Relaxed structures: PtSb2

In PtSb2, one Pt atom in 8 was replaced by Ga or Ir. All runs used one cell of 24 atoms, in which the atoms and the lattice relaxed.

Ga substituting for Pt in PtSb2 (Pa-3), 1 in 8, relaxed in PBEsol (VASP):
{"group": "R-3", "cell": {"a": 9.168, "c": 22.595}, "sites": [["Ga", "3b", 0, 0, 0.5], ["Pt", "3a", 0, 0, 0], ["Pt", "9d", 0, 0.5, 0.5], ["Pt", "9e", 0, 0.5, 0], ["Sb", "6c", 0, 0, 0.1874], ["Sb", "6c", 0, 0, 0.313], ["Sb", "18f", 0.0012, 0.2509, 0.0628], ["Sb", "18f", 0.0057, 0.7454, 0.4363]]}

Ga substituting for Pt in PtSb2 (Pa-3), 1 in 8, relaxed in r2SCAN (VASP):
{"group": "R-3", "cell": {"a": 9.23, "c": 22.752}, "sites": [["Ga", "3b", 0, 0, 0.5], ["Pt", "3a", 0, 0, 0], ["Pt", "9d", 0, 0.5, 0.5], ["Pt", "9e", 0, 0.5, 0], ["Sb", "6c", 0, 0, 0.1879], ["Sb", "6c", 0, 0, 0.3126], ["Sb", "18f", 0.0025, 0.2515, 0.063], ["Sb", "18f", 0.004, 0.7444, 0.436]]}

Ga substituting for Pt in PtSb2 (Pa-3), 1 in 8, relaxed in PBE (CP2K):
{"group": "R-3", "cell": {"a": 9.358, "c": 23.051}, "sites": [["Ga", "3b", 0, 0, 0.5], ["Pt", "3a", 0, 0, 0], ["Pt", "9d", 0, 0.5, 0.5], ["Pt", "9e", 0, 0.5, 0], ["Sb", "6c", 0, 0, 0.1877], ["Sb", "6c", 0, 0, 0.3126], ["Sb", "18f", 0.0021, 0.2514, 0.0629], ["Sb", "18f", 0.0041, 0.7443, 0.436]]}

Ir substituting for Pt in PtSb2 (Pa-3), 1 in 8, relaxed in PBEsol (VASP):
{"group": "R-3", "cell": {"a": 9.12, "c": 22.369}, "sites": [["Ir", "3b", 0, 0, 0.5], ["Pt", "3a", 0, 0, 0], ["Pt", "9d", 0, 0.5, 0.5], ["Pt", "9e", 0, 0.5, 0], ["Sb", "6c", 0, 0, 0.1872], ["Sb", "6c", 0, 0, 0.313], ["Sb", "18f", 0, 0.7503, 0.9375], ["Sb", "18f", 0.0017, 0.7543, 0.4383]]}

Ir substituting for Pt in PtSb2 (Pa-3), 1 in 8, relaxed in r2SCAN (VASP):
{"group": "R-3", "cell": {"a": 9.178, "c": 22.52}, "sites": [["Ir", "3b", 0, 0, 0.5], ["Pt", "3a", 0, 0, 0], ["Pt", "9d", 0, 0.5, 0.5], ["Pt", "9e", 0, 0.5, 0], ["Sb", "6c", 0, 0, 0.1877], ["Sb", "6c", 0, 0, 0.3125], ["Sb", "18f", 0.0003, 0.7538, 0.4382], ["Sb", "18f", 0.0011, 0.2503, 0.0627]]}

Ir substituting for Pt in PtSb2 (Pa-3), 1 in 8, relaxed in PBE (CP2K):
{"group": "R-3", "cell": {"a": 9.301, "c": 22.816}, "sites": [["Ir", "3b", 0, 0, 0.5], ["Pt", "3a", 0, 0, 0], ["Pt", "9d", 0, 0.5, 0.5], ["Pt", "9e", 0, 0.5, 0], ["Sb", "6c", 0, 0, 0.1876], ["Sb", "6c", 0, 0, 0.3126], ["Sb", "18f", 0.0006, 0.7538, 0.4382], ["Sb", "18f", 0.001, 0.2502, 0.0627]]}
